Relaxed structures: Sr2Nb2O7

Films of Sr2Nb2O7 with (110) faces were cut to different thicknesses. Each has the bulk's composition, and bare surfaces. Indices refer to the conventional cell of the ordered crystal (C2/m). The in-plane lattice was held at the bulk's, and all atoms relaxed.

The (110) surface of Sr2Nb2O7 (C2/m), 5.6 Å film, relaxed in HSE06:
11
Lattice="5.6097 -0.0021 0 -0.7227 6.1518 0 0 0 17.864" pbc="T T F"
O 1.202 1.753 6.634
O 3.17 4.128 6.629
Sr 5.055 0.097 7.197
Nb 2.338 2.816 7.551
O 3.582 1.677 8.335
O 1.363 3.708 8.932
O 4.753 5.737 9.529
Nb 0.387 4.6 10.313
Sr 4.003 1.165 10.667
O 5.165 3.287 11.235
O 1.523 5.663 11.23

The (110) surface of Sr2Nb2O7 (C2/m), 5.6 Å film, relaxed in PBEsol:
11
Lattice="5.602 0 0 -0.7194 6.1284 0 0 0 17.864" pbc="T T F"
O 1.201 1.732 6.631
O 3.184 4.119 6.625
Sr 5.055 0.095 7.208
Nb 2.343 2.802 7.555
O 3.597 1.658 8.339
O 1.362 3.695 8.932
O 4.729 5.732 9.525
Nb 0.381 4.588 10.309
Sr 3.991 1.166 10.656
O 5.143 3.271 11.239
O 1.523 5.658 11.233

The (110) surface of Sr2Nb2O7 (C2/m), 5.6 Å film, relaxed in r2SCAN:
11
Lattice="5.5986 -0.007 0 -0.7267 6.1638 0 0 0 17.864" pbc="T T F"
O 1.211 1.742 6.622
O 3.178 4.132 6.612
Sr 5.05 0.09 7.186
Nb 2.343 2.819 7.55
O 3.597 1.68 8.341
O 1.357 3.714 8.932
O 4.715 5.741 9.523
Nb 0.371 4.609 10.314
Sr 3.989 1.167 10.678
O 1.503 5.686 11.242
O 5.134 3.289 11.252

The (110) surface of Sr2Nb2O7 (C2/m), 5.6 Å film, relaxed in r2SCAN+D3(BJ):
11
Lattice="5.5843 -0.0054 0 -0.723 6.1398 0 0 0 17.864" pbc="T T F"
O 1.211 1.731 6.617
O 3.174 4.119 6.606
Sr 5.042 0.089 7.184
Nb 2.339 2.809 7.548
O 3.593 1.675 8.342
O 1.354 3.7 8.932
O 4.7 5.72 9.522
Nb 0.369 4.591 10.316
Sr 3.974 1.166 10.68
O 1.497 5.669 11.247
O 5.119 3.276 11.258

The (110) surface of Sr2Nb2O7 (C2/m), 11.2 Å film, relaxed in HSE06:
22
Lattice="5.6097 -0.0021 0 -0.7227 6.1518 0 0 0 23.4885" pbc="T T F"
O 1.15 1.844 6.678
O 3.107 4.148 6.748
Sr 5.101 0.08 7.086
Nb 2.332 2.791 7.653
O 3.603 1.577 8.248
O 1.445 3.569 9.182
O -0.532 5.679 9.312
Nb 0.402 4.576 10.433
Sr 4.191 1.005 10.585
O 5.028 3.227 11.155
O 1.859 5.322 11.42
O -0.576 5.804 12.069
O 2.588 1.745 12.334
Sr 3.425 3.967 12.903
Nb 1.604 0.398 13.055
O 1.816 5.447 14.177
O 0.561 1.405 14.307
O 4.012 3.395 15.241
Nb 5.283 2.181 15.836
Sr 2.515 4.892 16.402
O 4.508 0.823 16.741
O 0.856 3.13 16.811

The (110) surface of Sr2Nb2O7 (C2/m), 11.2 Å film, relaxed in PBEsol:
22
Lattice="5.602 0 0 -0.7194 6.1284 0 0 0 23.4885" pbc="T T F"
O 1.141 1.807 6.697
O 3.111 4.12 6.756
Sr 5.091 0.061 7.106
Nb 2.332 2.76 7.676
O 3.615 1.541 8.268
O 1.448 3.543 9.206
O -0.552 5.645 9.313
Nb 0.394 4.554 10.452
Sr 4.186 0.993 10.591
O 5.017 3.191 11.18
O 1.869 5.313 11.431
O -0.584 5.772 12.057
O 2.59 1.765 12.309
Sr 3.421 3.963 12.898
Nb 1.611 0.402 13.036
O 1.838 5.439 14.176
O 0.557 1.413 14.282
O 3.992 3.415 15.221
Nb 5.275 2.196 15.813
Sr 2.516 4.895 16.382
O 4.496 0.836 16.732
O 0.864 3.149 16.791

The (110) surface of Sr2Nb2O7 (C2/m), 11.2 Å film, relaxed in r2SCAN:
22
Lattice="5.5986 -0.007 0 -0.7267 6.1638 0 0 0 23.4885" pbc="T T F"
O 1.157 1.827 6.654
O 3.112 4.142 6.729
Sr 5.113 0.051 7.066
Nb 2.342 2.774 7.644
O 3.626 1.555 8.232
O 1.454 3.541 9.188
O -0.53 5.676 9.3
Nb 0.408 4.568 10.433
Sr 4.187 0.997 10.576
O 5.019 3.213 11.177
O 1.863 5.331 11.421
O -0.592 5.814 12.068
O 2.577 1.761 12.312
Sr 3.409 3.977 12.913
Nb 1.589 0.413 13.056
O 1.801 5.47 14.189
O 0.544 1.441 14.3
O 3.97 3.42 15.256
Nb 5.254 2.2 15.845
Sr 2.483 4.924 16.422
O 4.484 0.832 16.759
O 0.841 3.155 16.835

The (110) surface of Sr2Nb2O7 (C2/m), 11.2 Å film, relaxed in r2SCAN+D3(BJ):
22
Lattice="5.5843 -0.0054 0 -0.723 6.1398 0 0 0 23.4885" pbc="T T F"
O 1.156 1.822 6.655
O 3.108 4.13 6.732
Sr 5.114 0.045 7.067
Nb 2.342 2.762 7.649
O 3.627 1.542 8.231
O 1.462 3.517 9.201
O -0.524 5.645 9.301
Nb 0.411 4.544 10.441
Sr 4.174 0.992 10.572
O 5.012 3.191 11.187
O 1.864 5.313 11.426
O -0.593 5.789 12.062
O 2.566 1.766 12.301
Sr 3.404 3.965 12.917
Nb 1.582 0.418 13.048
O 1.795 5.457 14.188
O 0.531 1.446 14.287
O 3.952 3.415 15.257
Nb 5.236 2.195 15.84
Sr 2.464 4.912 16.422
O 4.47 0.827 16.756
O 0.838 3.141 16.834

The (110) surface of Sr2Nb2O7 (C2/m), 16.9 Å film, relaxed in HSE06:
33
Lattice="5.6097 -0.0021 0 -0.7227 6.1518 0 0 0 29.113" pbc="T T F"
O 1.148 1.802 6.642
O 3.117 4.105 6.72
Sr 5.085 0.056 7.079
Nb 2.323 2.756 7.62
O 3.581 1.544 8.246
O 1.415 3.559 9.124
O -0.552 5.687 9.314
Nb 0.4 4.559 10.395
Sr 4.163 0.972 10.595
O 5.024 3.202 11.111
O 1.846 5.289 11.368
O -0.589 5.797 12.109
O 2.547 1.678 12.397
Sr 3.417 3.919 12.807
Nb 1.572 0.337 13.14
O 1.835 5.311 14.116
O 0.643 1.266 14.556
O 4.339 3.37 14.997
Nb 5.324 2.192 15.973
Sr 2.756 4.762 16.306
O 4.35 0.851 16.716
O 1.153 2.887 17.004
O 4.328 3.392 17.745
O 1.149 5.479 18.002
Sr 2.733 1.558 18.518
Nb 0.163 4.125 18.718
O 1.116 2.996 19.799
O 4.758 5.122 19.989
O 3.316 0.985 20.867
Nb 3.851 5.925 21.493
Sr 1.811 2.474 22.034
O 3.056 4.576 22.393
O 0.138 0.73 22.471

The (110) surface of Sr2Nb2O7 (C2/m), 16.9 Å film, relaxed in PBEsol:
33
Lattice="5.602 0 0 -0.7194 6.1284 0 0 0 29.113" pbc="T T F"
O 1.138 1.781 6.683
O 3.122 4.091 6.75
Sr 5.074 0.052 7.116
Nb 2.323 2.74 7.666
O 3.59 1.52 8.285
O 1.42 3.547 9.172
O -0.578 5.659 9.331
Nb 0.381 4.541 10.436
Sr 4.147 0.957 10.616
O 5.004 3.162 11.143
O 1.844 5.281 11.408
O -0.605 5.755 12.108
O 2.546 1.685 12.395
Sr 3.403 3.904 12.812
Nb 1.573 0.327 13.137
O 1.845 5.282 14.134
O 0.643 1.261 14.556
O 4.323 3.368 14.979
Nb 5.314 2.196 15.976
Sr 2.765 4.747 16.301
O 4.341 0.837 16.718
O 1.171 2.896 17.005
O 4.324 3.37 17.705
O 1.164 5.489 17.97
Sr 2.74 1.565 18.497
Nb 0.185 4.11 18.677
O 1.144 2.992 19.782
O 4.748 5.104 19.941
O 3.297 1.003 20.828
Nb 3.845 5.911 21.447
Sr 1.813 2.471 21.997
O 0.147 0.741 22.43
O 3.046 4.56 22.363

The (110) surface of Sr2Nb2O7 (C2/m), 16.9 Å film, relaxed in r2SCAN:
33
Lattice="5.5986 -0.007 0 -0.7267 6.1638 0 0 0 29.113" pbc="T T F"
O 1.165 1.771 6.603
O 3.136 4.084 6.688
Sr 5.104 0.015 7.046
Nb 2.341 2.726 7.598
O 3.609 1.509 8.221
O 1.429 3.52 9.113
O -0.546 5.67 9.29
Nb 0.41 4.534 10.381
Sr 4.163 0.946 10.574
O 5.021 3.169 11.116
O 1.854 5.277 11.357
O -0.601 5.788 12.096
O 2.544 1.668 12.372
Sr 3.407 3.905 12.803
Nb 1.563 0.326 13.133
O 1.826 5.302 14.114
O 0.641 1.268 14.556
O 4.327 3.39 14.999
Nb 5.317 2.202 15.98
Sr 2.746 4.787 16.31
O 4.336 0.86 16.741
O 1.155 2.911 17.017
O 4.299 3.415 17.756
O 1.133 5.523 17.997
Sr 2.718 1.582 18.539
Nb 0.145 4.165 18.732
O 1.101 3.028 19.823
O 4.724 5.172 20
O 3.271 1.019 20.892
Nb 3.812 5.965 21.515
Sr 1.776 2.513 22.067
O 3.017 4.608 22.425
O 0.116 0.764 22.51

The (110) surface of Sr2Nb2O7 (C2/m), 16.9 Å film, relaxed in r2SCAN+D3(BJ):
33
Lattice="5.5843 -0.0054 0 -0.723 6.1398 0 0 0 29.113" pbc="T T F"
O 1.184 1.77 6.612
O 3.148 4.08 6.7
Sr 5.12 0.017 7.055
Nb 2.358 2.721 7.611
O 3.627 1.505 8.229
O 1.451 3.501 9.134
O -0.53 5.644 9.298
Nb 0.422 4.513 10.395
Sr 4.159 0.942 10.579
O 5.025 3.148 11.132
O 1.863 5.262 11.369
O -0.593 5.764 12.096
O 2.543 1.67 12.373
Sr 3.41 3.893 12.809
Nb 1.564 0.328 13.133
O 1.826 5.279 14.116
O 0.64 1.263 14.556
O 4.315 3.381 14.997
Nb 5.299 2.192 15.98
Sr 2.73 4.767 16.304
O 4.32 0.85 16.74
O 1.149 2.901 17.017
O 4.277 3.398 17.744
O 1.115 5.512 17.981
Sr 2.704 1.578 18.534
Nb 0.134 4.153 18.718
O 1.086 3.022 19.815
O 4.689 5.159 19.979
O 3.236 1.015 20.884
Nb 3.782 5.939 21.502
Sr 1.743 2.503 22.058
O 2.993 4.58 22.413
O 0.095 0.755 22.501
